Relaxed structures: TiPt2PdSi4

Biaxial strain was applied to TiPt2PdSi4 in the (001) plane. Positive strain is tensile. Indices refer to the conventional cell of the ordered crystal (Pm). The atoms and the rest of the lattice relaxed, so that the only stress is the imposed one.

TiPt2PdSi4 (Pm), relaxed in r2SCAN (VASP):
{"group": "Pm", "cell": {"a": 5.555, "b": 3.522, "c": 6.222, "beta": 90.35}, "sites": [["Pd", "1a", 0.0084, 0, 0.8095], ["Pt", "1a", 0.5038, 0, 0.6771], ["Pt", "1b", 0.0013, 0.5, 0.2079], ["Si", "1a", 0.16, 0, 0.4325], ["Si", "1a", 0.6709, 0, 0.0594], ["Si", "1b", 0.341, 0.5, 0.9253], ["Si", "1b", 0.8229, 0.5, 0.5828], ["Ti", "1b", 0.4917, 0.5, 0.3055]]}

TiPt2PdSi4 (Pm), relaxed in LDA (VASP):
{"group": "Pm", "cell": {"a": 5.51, "b": 3.49, "c": 6.133, "beta": 90.08}, "sites": [["Pd", "1a", 0.0104, 0, 0.8111], ["Pt", "1a", 0.506, 0, 0.6763], ["Pt", "1b", 0.9969, 0.5, 0.2031], ["Si", "1a", 0.1634, 0, 0.4273], ["Si", "1a", 0.6718, 0, 0.0636], ["Si", "1b", 0.3386, 0.5, 0.9254], ["Si", "1b", 0.8236, 0.5, 0.5839], ["Ti", "1b", 0.4894, 0.5, 0.3092]]}

TiPt2PdSi4 (Pm), -1.5% biaxial strain in the (001) plane, relaxed in r2SCAN (VASP):
{"group": "Pm", "cell": {"a": 5.471, "b": 3.47, "c": 6.313, "beta": 90.24}, "sites": [["Pd", "1a", 0.009, 0, 0.8082], ["Pt", "1a", 0.5042, 0, 0.6783], ["Pt", "1b", 0.9997, 0.5, 0.2076], ["Si", "1a", 0.1606, 0, 0.4336], ["Si", "1a", 0.6702, 0, 0.0576], ["Si", "1b", 0.341, 0.5, 0.9297], ["Si", "1b", 0.8226, 0.5, 0.5809], ["Ti", "1b", 0.4927, 0.5, 0.3041]]}

TiPt2PdSi4 (Pm), -1.5% biaxial strain in the (001) plane, relaxed in LDA (VASP):
{"group": "Pm", "cell": {"a": 5.427, "b": 3.438, "c": 6.23, "beta": 90.01}, "sites": [["Pd", "1a", 0.0103, 0, 0.1904], ["Pt", "1a", 0.5057, 0, 0.3222], ["Pt", "1b", 0.9958, 0.5, 0.7969], ["Si", "1a", 0.1644, 0, 0.5713], ["Si", "1a", 0.6707, 0, 0.9385], ["Si", "1b", 0.3389, 0.5, 0.07], ["Si", "1b", 0.8233, 0.5, 0.4184], ["Ti", "1b", 0.4909, 0.5, 0.6923]]}

TiPt2PdSi4 (Pm), -3% biaxial strain in the (001) plane, relaxed in r2SCAN (VASP):
{"group": "Pm", "cell": {"a": 5.388, "b": 3.417, "c": 6.409, "beta": 90.13}, "sites": [["Pd", "1a", 0.0093, 0, 0.8073], ["Pt", "1a", 0.5043, 0, 0.6793], ["Pt", "1b", 0.9984, 0.5, 0.2074], ["Si", "1a", 0.1612, 0, 0.4348], ["Si", "1a", 0.6698, 0, 0.0559], ["Si", "1b", 0.3406, 0.5, 0.9338], ["Si", "1b", 0.8225, 0.5, 0.5788], ["Ti", "1b", 0.4939, 0.5, 0.3028]]}

TiPt2PdSi4 (Pm), -3% biaxial strain in the (001) plane, relaxed in LDA (VASP):
{"group": "Pm", "cell": {"a": 5.344, "b": 3.385, "c": 6.332, "beta": 90.09}, "sites": [["Pd", "1a", 0.01, 0, 0.1917], ["Pt", "1a", 0.5052, 0, 0.3208], ["Pt", "1b", 0.9951, 0.5, 0.7969], ["Si", "1a", 0.1652, 0, 0.5698], ["Si", "1a", 0.6701, 0, 0.9405], ["Si", "1b", 0.3387, 0.5, 0.0657], ["Si", "1b", 0.8232, 0.5, 0.4207], ["Ti", "1b", 0.4924, 0.5, 0.6938]]}

TiPt2PdSi4 (Pm), -4.5% biaxial strain in the (001) plane, relaxed in r2SCAN (VASP):
{"group": "Pm", "cell": {"a": 5.304, "b": 3.364, "c": 6.513, "beta": 90.04}, "sites": [["Pd", "1a", 0.009, 0, 0.8066], ["Pt", "1a", 0.504, 0, 0.6804], ["Pt", "1b", 0.9977, 0.5, 0.2072], ["Si", "1a", 0.1619, 0, 0.4361], ["Si", "1a", 0.67, 0, 0.0544], ["Si", "1b", 0.3398, 0.5, 0.9376], ["Si", "1b", 0.8225, 0.5, 0.5765], ["Ti", "1b", 0.495, 0.5, 0.3013]]}

TiPt2PdSi4 (Pm), -4.5% biaxial strain in the (001) plane, relaxed in LDA (VASP):
{"group": "Pm", "cell": {"a": 5.262, "b": 3.333, "c": 6.441, "beta": 90.15}, "sites": [["Pd", "1a", 0.0093, 0, 0.1929], ["Pt", "1a", 0.5045, 0, 0.3196], ["Pt", "1b", 0.9949, 0.5, 0.7965], ["Si", "1a", 0.1661, 0, 0.5681], ["Si", "1a", 0.6701, 0, 0.9424], ["Si", "1b", 0.338, 0.5, 0.0618], ["Si", "1b", 0.8232, 0.5, 0.4231], ["Ti", "1b", 0.494, 0.5, 0.6955]]}

TiPt2PdSi4 (Pm), -4.5% biaxial strain in the (001) plane, other dimensions held, relaxed in r2SCAN (VASP):
{"group": "Pm", "cell": {"a": 5.304, "b": 3.364, "c": 6.222, "beta": 90.35}, "sites": [["Pd", "1a", 0.0121, 0, 0.8136], ["Pt", "1a", 0.5078, 0, 0.6764], ["Pt", "1b", 0.9943, 0.5, 0.2009], ["Si", "1a", 0.1579, 0, 0.4341], ["Si", "1a", 0.6653, 0, 0.058], ["Si", "1b", 0.343, 0.5, 0.9319], ["Si", "1b", 0.8294, 0.5, 0.5783], ["Ti", "1b", 0.4901, 0.5, 0.3068]]}

TiPt2PdSi4 (Pm), -4.5% biaxial strain in the (001) plane, other dimensions held, relaxed in LDA (VASP):
{"group": "Pm", "cell": {"a": 5.262, "b": 3.333, "c": 6.133, "beta": 90.07}, "sites": [["Pd", "1a", 0.0127, 0, 0.8143], ["Pt", "1a", 0.5091, 0, 0.6761], ["Pt", "1b", 0.991, 0.5, 0.1971], ["Si", "1a", 0.1619, 0, 0.4293], ["Si", "1a", 0.6644, 0, 0.0618], ["Si", "1b", 0.3417, 0.5, 0.9325], ["Si", "1b", 0.8304, 0.5, 0.5787], ["Ti", "1b", 0.4887, 0.5, 0.3103]]}
